Relaxed structures: AlB5N6

In AlB5N6, one B atom in 20 (site 2 of 3) was replaced by Ga, Ge or In. All runs used one cell of 48 atoms, in which the atoms and the lattice relaxed.

AlB5N6 (C2), relaxed in r2SCAN:
{"group": "C2", "cell": {"a": 8.345, "b": 3.755, "c": 5.3, "beta": 108.13}, "sites": [["Al", "2a", 0, 0.9951, 0], ["B", "2b", 0, 0.0151, 0.5], ["B", "4c", 0.1664, 0.493, 0.8274], ["B", "4c", 0.171, 0.5004, 0.3416], ["N", "4c", 0.0033, 0.278, 0.2724], ["N", "4c", 0.1683, 0.7559, 0.581], ["N", "4c", 0.184, 0.7176, 0.0945]]}

AlB5N6 (C2), relaxed in PBEsol:
{"group": "C2", "cell": {"a": 8.334, "b": 3.752, "c": 5.294, "beta": 108.09}, "sites": [["Al", "2a", 0, 0.9949, 0], ["B", "2b", 0, 0.0143, 0.5], ["B", "4c", 0.1663, 0.4935, 0.8273], ["B", "4c", 0.1711, 0.5004, 0.3419], ["N", "4c", 0.0035, 0.2792, 0.2733], ["N", "4c", 0.1682, 0.7561, 0.5809], ["N", "4c", 0.1848, 0.7162, 0.0949]]}
